Relaxed structures: AgCu3As4S4

One point defect at a time was put into AgCu3As4S4: S vacancy (site 2 of 4); As vacancy (site 2 of 4). The perfect cell has 24 atoms. Its lattice was held, and the atoms relaxed.

A neutral S vacancy (site 2 of 4) in AgCu3As4S4 (Pm), 24-atom cell, relaxed in PBEsol (GPAW):
23
Lattice="-5.4937 -3.794 -0.0149 5.4937 -3.794 0.0149 0.0311 -3.794 11.4462" pbc="T T T"
As 3.587 -3.794 0.123
As -1.952 -3.794 0.321
Cu -0.341 -7.588 1.916
S 0.862 -5.679 2.001
S 0.862 -1.909 2.001
Cu -0.012 -3.794 3.015
Cu -3.282 -6.166 3.667
Cu 2.211 -5.216 3.682
S -1.63 -7.588 3.79
As -0.798 -3.794 5.355
As -4.622 -5.717 5.516
As 0.872 -5.665 5.531
As -0.715 -7.588 5.925
Cu 3.258 -7.588 7.346
S -3.542 -5.652 7.501
S 1.952 -5.73 7.516
Cu -2.402 -7.588 7.66
Ag 0.417 -9.477 9.415
S 4.325 -7.588 9.414
Ag 0.417 -5.7 9.415
S -1.201 -7.588 9.615
As 1.952 -9.478 11.415
As 1.952 -5.698 11.415

A neutral As vacancy (site 2 of 4) in AgCu3As4S4 (Pm), 24-atom cell, relaxed in PBEsol (GPAW):
23
Lattice="-5.4937 -3.794 -0.0149 5.4937 -3.794 0.0149 0.0311 -3.794 11.4462" pbc="T T T"
As 1.95 -5.691 0.085
As -1.87 -3.798 0.226
As 3.624 -3.79 0.241
S 0.952 -1.897 2.006
Cu -0.351 -7.592 2.135
S 0.951 -5.691 2.146
Cu -0.351 -3.79 2.135
Cu 2.659 -5.691 3.57
Cu -3.111 -5.691 3.776
S -1.777 -7.555 3.934
S -1.777 -3.827 3.934
As -4.785 -5.691 5.567
As -0.781 -7.497 6
As -0.781 -3.885 6
S 1.829 -5.691 6.832
S -3.605 -5.691 7.512
Cu -2.555 -7.749 7.673
Cu 2.939 -7.427 7.688
Ag 0.727 -5.691 9.047
Ag 0.416 -9.485 9.527
S 4.353 -7.658 9.523
S -1.141 -7.518 9.508
As 1.989 -5.691 11.38
